Trigonal CsNaCd2As2 from first principles

CsNaCd2As2 was modelled from CsKCd2As2 (P-3m1) by replacing K by Na.

Method
We optimised the atoms and lattice with plane-wave HSE06 in VASP, keeping the symmetry. We then ran MS2 (GPAW) on the result. For comparison we relaxed it with r2SCAN (VASP) and the machine-learned potential PET-OMat-S+D3(BJ).

Computing times, on virtual CPUs of a shared Intel Xeon server
Method | k-points | One run
HSE06 (VASP) | 4×4×2 | not given
r2SCAN (VASP) | 7×7×3 | not given
MS2 (GPAW) | 7×7×3 | 3.1 min on 2 CPUs
TASK (GPAW) | 7×7×3 | 2.4 min on 2 CPUs
r2SCANh (VASP) | 4×4×2 | not given
PET-OMat-S+D3(BJ) | n/a | under 1 s on 1 CPU
One run is the wall time to compute the 6-atom cell from scratch, at fixed geometry with those k-points, plus any analysis of its bands, orbitals and charges, which differs between methods. Semilocal runs correct the energies, forces and stresses of HSE06 (VASP) for a coarse k-mesh, and a single run's time leaves them out.

The cell's proportions changed by 23% as it relaxed. The HSE06 k-mesh is coarse, which can put its gap about 0.05 eV off.

Structure
The crystal is trigonal (P-3m1). Its primitive cell in extended XYZ format, in Å:
6
Lattice="4.5894 0 0 -2.2947 3.9746 0 0 0 9.4446" pbc="T T T"
Na 0 0 4.722
As 0 2.65 6.675
As 2.295 1.325 2.769
Cd 0 2.65 3.112
Cd 2.295 1.325 6.333
Cs 0 0 0

Properties
Property | Method and value
Band gap (eV) | HSE06 gives 0.64, r2SCAN gives 0.38, MS2 gives 0.13
Formation energy (eV/atom) | HSE06 gives −0.443, r2SCAN gives −0.500, PET-OMat-S+D3(BJ) gives −0.354
Volume per atom (Å³) | HSE06 gives 28.71, r2SCAN gives 28.23, PET-OMat-S+D3(BJ) gives 27.43
Bulk modulus (GPa) | PET-OMat-S+D3(BJ) gives 30
Harmonic-mean electron mass (m_e) | r2SCAN gives 0.086
Harmonic-mean hole mass (m_e) | r2SCAN gives 0.09
Shear modulus (GPa) | PET-OMat-S+D3(BJ) gives 17
Debye temperature from elasticity (K) | PET-OMat-S+D3(BJ) gives 196

In HSE06 the valence edge is mainly As p; the conduction edge is mainly As s and Cd s.

Stability
At 0 K, PBEsol in the program VASP finds no imaginary vibration at the zone centre.